Relaxed structures from a DFT study of Co on In's site in InP (F-43m)

They can include metastable forms, forms that only their symmetry keeps from distorting, and reference structures, such as a clean host or a free molecule. Many lattices were held, and may come from another functional.

A supercell with the defect (1 Co, 31 In and 32 P atoms, charge -1, net moment 3 μB), relaxed in r2SCAN:
64
Lattice="0 11.8937 0 -11.8937 0 0 0 0 11.8937" pbc="T T T"
In -8.977 2.916 0.028
In -5.948 5.945 0.001
In -0.001 5.945 0.001
In -2.918 8.975 0.028
In -5.947 11.892 0.001
Co -0.001 11.892 0.001
P -10.54 1.353 1.351
P -1.351 10.542 1.351
P -4.449 1.485 1.483
P -7.45 4.444 1.475
P -1.483 4.451 1.484
P -10.408 7.444 1.483
P -4.442 7.451 1.475
P -7.442 10.411 1.483
In -8.977 0.027 2.918
In -11.867 2.916 2.918
In -0.028 8.975 2.918
In -2.918 11.866 2.918
In -5.949 2.966 2.967
In -8.928 5.945 2.968
In -2.968 5.947 2.968
In -5.947 8.926 2.968
P -7.449 1.478 4.443
P -1.483 1.485 4.449
P -10.416 4.444 4.442
P -1.475 7.451 4.443
P -10.408 10.41 4.449
P -4.442 10.418 4.442
P -4.457 4.46 4.457
P -7.434 7.436 4.457
In -8.928 2.966 5.947
In -2.967 2.966 5.948
In -5.948 5.946 5.948
In -0.001 5.945 5.948
In -8.928 8.926 5.949
In -2.967 8.926 5.947
In -5.948 11.892 5.948
In -0.001 11.892 5.948
P -10.408 1.485 7.442
P -4.442 1.478 7.449
P -1.475 4.444 7.45
P -7.434 4.46 7.434
P -4.457 7.436 7.434
P -10.417 7.451 7.449
P -7.449 10.418 7.449
P -1.483 10.41 7.443
In -5.947 2.966 8.928
In -8.928 5.947 8.928
In -2.968 5.945 8.928
In -5.949 8.926 8.928
In -2.918 0.027 8.977
In -0.028 2.916 8.978
In -11.868 8.975 8.977
In -8.977 11.866 8.978
P -7.442 1.485 10.408
P -4.442 4.444 10.416
P -10.408 4.451 10.408
P -1.483 7.444 10.408
P -7.449 7.451 10.416
P -4.449 10.41 10.408
P -1.351 1.353 10.541
P -10.54 10.542 10.54
In -2.918 2.916 11.868
In -8.977 8.975 11.868

A supercell with the defect (1 Co, 107 In and 108 P atoms, charge -1, net moment 3 μB), relaxed in r2SCAN:
216
Lattice="0 17.8406 0 -17.8406 0 0 0 0 17.8406" pbc="T T T"
In -11.911 0 0
In -5.93 0 0
In -14.931 2.909 0.03
In -8.921 2.968 0
In -11.912 5.929 0.002
In -5.929 5.929 -0.001
In 0 5.93 0
In -14.873 8.92 0
In -8.92 8.92 0.001
In -2.968 8.92 0
In -11.912 11.911 -0.002
In -5.928 11.913 0.002
In 0 11.911 0
In -8.92 14.873 0
In -2.907 14.933 0.028
P -16.493 1.347 1.349
P -1.344 16.497 1.344
P -10.412 1.485 1.485
P -4.445 1.484 1.484
P -13.407 4.433 1.476
P -1.484 4.445 1.484
P -7.431 4.456 1.486
P -16.356 7.429 1.485
P -10.414 7.427 1.482
P -4.456 7.43 1.486
P -13.385 10.41 1.486
P -7.426 10.415 1.481
P -1.485 10.412 1.485
P -16.356 13.396 1.484
P -10.41 13.385 1.486
P -4.432 13.409 1.474
P -13.396 16.356 1.484
P -7.429 16.356 1.485
In -14.931 0.027 2.91
In -17.813 2.909 2.91
In -0.028 14.933 2.907
In -2.907 17.813 2.907
In -8.92 0 2.968
In -11.908 2.969 2.97
In -5.934 2.965 2.965
In -14.871 5.933 2.97
In -8.921 5.943 2.969
In -2.965 5.934 2.965
In -11.897 8.92 2.969
In -5.943 8.922 2.969
In 0 8.92 2.968
In -14.876 11.906 2.965
In -8.919 11.898 2.969
In -2.969 11.909 2.969
In -11.906 14.876 2.965
In -5.931 14.872 2.969
P -13.408 1.475 4.433
P -1.484 1.484 4.445
P -16.365 4.433 4.433
P -1.474 13.409 4.432
P -16.356 16.356 4.445
P -4.432 16.367 4.432
P -7.43 1.486 4.456
P -10.411 4.456 4.456
P -4.458 4.459 4.458
P -13.385 7.43 4.456
P -7.433 7.433 4.457
P -1.486 7.43 4.456
P -16.355 10.41 4.456
P -10.407 10.408 4.457
P -4.455 10.412 4.455
P -13.382 13.382 4.458
P -7.429 13.386 4.455
P -10.41 16.355 4.456
In -11.912 0.001 5.929
In -5.928 -0.002 5.928
In 0 0 5.93
In -14.872 2.969 5.934
In -8.921 2.969 5.943
In -2.965 2.965 5.934
In -11.897 5.944 5.944
In -5.944 5.944 5.944
In 0.002 5.929 5.929
In -14.872 8.92 5.943
In -8.92 8.92 5.944
In -2.969 8.922 5.943
In -11.896 11.897 5.944
In -5.943 11.897 5.943
In -0.002 11.912 5.928
In -14.876 14.876 5.934
In -8.919 14.872 5.943
In -2.969 14.872 5.932
P -16.356 1.485 7.43
P -10.414 1.482 7.427
P -4.456 1.486 7.43
P -13.385 4.456 7.43
P -7.433 4.457 7.433
P -1.486 4.456 7.431
P -16.359 7.427 7.427
P -10.408 7.433 7.433
P -4.457 7.433 7.433
P -13.384 10.408 7.433
P -7.432 10.409 7.432
P -1.481 10.415 7.426
P -16.355 13.385 7.43
P -10.407 13.384 7.433
P -4.455 13.386 7.429
P -13.385 16.355 7.431
P -7.426 16.36 7.426
P -1.485 16.356 7.429
In -14.873 0 8.921
In -8.92 0 8.92
In -2.968 0 8.92
In -11.898 2.968 8.92
In -5.943 2.969 8.921
In 0 2.968 8.921
In -14.872 5.942 8.92
In -8.921 5.944 8.921
In -2.969 5.943 8.921
In -11.897 8.92 8.921
In -5.944 8.92 8.92
In -0.001 8.92 8.92
In -14.872 11.897 8.921
In -8.92 11.896 8.92
In -2.969 11.898 8.919
In -11.897 14.872 8.921
In -5.943 14.872 8.919
In 0 14.873 8.92
P -13.385 1.486 10.411
P -7.427 1.482 10.414
P -1.485 1.485 10.412
P -16.355 4.455 10.411
P -10.408 4.457 10.408
P -4.456 4.456 10.411
P -13.384 7.433 10.408
P -7.432 7.433 10.408
P -1.482 7.427 10.414
P -16.359 10.414 10.414
P -10.408 10.408 10.408
P -4.457 10.408 10.407
P -13.385 13.384 10.411
P -7.433 13.384 10.407
P -1.486 13.385 10.41
P -16.356 16.355 10.412
P -10.414 16.359 10.414
P -4.456 16.355 10.41
In -5.929 0.002 11.912
In 0 0 11.911
In -14.877 2.964 11.908
In -8.92 2.968 11.898
In -2.97 2.969 11.908
In -11.897 5.944 11.897
In -5.944 5.944 11.897
In -0.002 5.929 11.912
In -14.872 8.92 11.898
In -8.921 8.92 11.897
In -2.969 8.92 11.897
In -11.897 11.896 11.897
In -5.944 11.897 11.896
In 0.002 11.912 11.912
In -14.871 14.871 11.908
In -8.921 14.872 11.897
In -2.965 14.876 11.907
In -11.912 17.838 11.912
P -16.357 1.483 13.397
P -10.411 1.486 13.385
P -4.433 1.475 13.408
P -1.476 4.433 13.407
P -13.382 4.458 13.382
P -7.43 4.456 13.385
P -16.355 7.43 13.385
P -10.408 7.433 13.384
P -4.456 7.43 13.385
P -13.385 10.41 13.385
P -7.433 10.408 13.384
P -1.486 10.41 13.385
P -16.365 13.407 13.408
P -10.411 13.384 13.385
P -4.458 13.382 13.382
P -13.407 16.365 13.407
P -7.43 16.355 13.385
P -1.484 16.356 13.396
In -8.921 0 14.873
In -2.91 0.027 14.931
In -0.03 2.909 14.931
In -11.908 2.964 14.877
In -5.934 2.969 14.872
In -14.877 5.933 14.877
In -8.92 5.942 14.872
In -2.97 5.933 14.872
In -11.898 8.92 14.872
In -5.943 8.92 14.872
In 0 8.92 14.873
In -14.872 11.907 14.872
In -8.921 11.897 14.872
In -2.965 11.906 14.876
In -17.813 14.931 14.931
In -11.908 14.871 14.871
In -5.934 14.876 14.876
In -14.931 17.811 14.931
P -13.397 1.483 16.357
P -7.43 1.485 16.356
P -16.357 4.443 16.357
P -4.433 4.433 16.366
P -10.411 4.455 16.355
P -13.385 7.43 16.355
P -7.427 7.427 16.359
P -1.485 7.429 16.356
P -16.356 10.411 16.356
P -10.414 10.414 16.359
P -4.456 10.41 16.355
P -13.408 13.407 16.365
P -7.43 13.385 16.355
P -1.484 13.396 16.356
P -10.412 16.355 16.356
P -4.445 16.356 16.356
P -1.349 1.347 16.494
P -16.493 16.492 16.494
Co -17.837 0.003 17.837
In -2.91 2.909 17.813
In -14.931 14.931 17.813

A supercell with the defect (1 Co, 31 In and 32 P atoms, charge -1, net moment 3 μB), relaxed in HSE06 with r2SCAN's correction to the forces for the k-mesh:
64
Lattice="0 11.8446 0 -11.8446 0 0 0 0 11.8446" pbc="T T T"
In -5.922 -0.001 0.001
In -8.928 2.916 0.025
In -5.923 5.921 -0.001
In -0.001 5.921 0.001
In -2.92 8.924 0.027
Co -0.006 11.838 0.006
P -10.46 1.384 1.38
P -1.387 10.457 1.387
P -4.432 1.48 1.478
P -7.413 4.431 1.471
P -1.477 4.433 1.478
P -10.365 7.413 1.478
P -4.431 7.413 1.473
P -7.411 10.367 1.477
In -8.929 0.027 2.916
In -11.818 2.915 2.916
In -0.028 8.924 2.921
In -2.92 11.817 2.921
In -5.923 2.954 2.955
In -8.89 5.921 2.955
In -2.955 5.92 2.955
In -5.925 8.889 2.955
P -7.413 1.474 4.429
P -1.478 1.48 4.432
P -10.371 4.431 4.428
P -4.439 4.441 4.439
P -7.404 7.405 4.439
P -1.473 7.413 4.432
P -10.365 10.367 4.431
P -4.431 10.371 4.431
In -5.923 0.001 5.924
In -8.89 2.955 5.922
In -2.955 2.954 5.923
In -5.922 5.922 5.922
In 0.001 5.921 5.924
In -8.89 8.89 5.923
In -2.955 8.889 5.925
In 0 11.843 5.923
P -10.364 1.48 7.41
P -4.428 1.474 7.413
P -7.403 4.442 7.403
P -1.471 4.431 7.413
P -10.371 7.416 7.413
P -4.439 7.405 7.404
P -7.413 10.374 7.413
P -1.477 10.367 7.411
In -2.916 0.027 8.929
In -0.026 2.916 8.929
In -5.922 2.955 8.89
In -8.89 5.923 8.89
In -2.955 5.921 8.89
In -11.818 8.928 8.929
In -5.923 8.89 8.891
In -8.928 11.819 8.929
P -7.409 1.48 10.364
P -10.364 4.435 10.364
P -4.428 4.431 10.371
P -7.413 7.416 10.371
P -1.478 7.413 10.365
P -4.431 10.367 10.365
P -1.38 1.384 10.461
P -10.461 10.464 10.46
In -2.916 2.915 11.818
In -8.929 8.928 11.818

A supercell with the defect (1 Co, 31 In and 32 P atoms, charge -1, net moment 3 μB), relaxed in PBEsol with r2SCAN's correction to the forces for the k-mesh:
64
Lattice="0 11.8636 0 -11.8636 0 0 0 0 11.8636" pbc="T T T"
In -5.932 0 0
In -8.969 2.894 0.035
In -5.933 5.931 0.004
In 0 5.932 0
In -2.896 8.967 0.029
P -10.559 1.305 1.309
P -1.299 10.564 1.3
P -4.435 1.482 1.478
P -7.437 4.426 1.47
P -1.478 4.438 1.478
P -10.382 7.428 1.478
P -4.424 7.44 1.467
P -7.425 10.386 1.478
In -8.964 0.03 2.9
In -11.834 2.899 2.899
In -0.029 8.967 2.896
In -2.896 11.835 2.896
In -5.934 2.957 2.961
In -8.907 5.929 2.96
In -2.959 5.933 2.959
In -5.93 8.905 2.959
P -7.435 1.471 4.429
P -1.478 1.482 4.435
P -10.392 4.428 4.428
P -4.445 4.449 4.445
P -7.416 7.419 4.444
P -1.467 7.44 4.424
P -10.382 10.386 4.435
P -4.423 10.396 4.423
In 0 0 5.932
In -8.907 2.957 5.935
In -2.96 2.957 5.934
In -5.932 5.933 5.932
In -0.004 5.93 5.933
In -8.907 8.903 5.934
In -2.959 8.905 5.93
In -5.932 11.859 5.933
P -10.384 1.479 7.429
P -4.429 1.471 7.435
P -7.415 4.449 7.415
P -1.47 4.426 7.437
P -10.392 7.435 7.435
P -4.445 7.419 7.416
P -7.437 10.393 7.437
P -1.478 10.386 7.425
In -5.935 2.957 8.907
In -8.907 5.929 8.907
In -2.96 5.929 8.907
In -5.934 8.903 8.907
In -2.899 0.03 8.965
In -0.034 2.894 8.97
In -11.834 8.964 8.964
In -8.969 11.829 8.969
P -7.429 1.479 10.384
P -10.384 4.434 10.384
P -4.428 4.428 10.392
P -7.435 7.435 10.392
P -1.478 7.428 10.382
P -4.435 10.386 10.382
P -1.309 1.305 10.559
P -10.558 10.554 10.558
In -2.899 2.899 11.834
In -8.964 8.964 11.834
Co -11.861 0.001 11.861
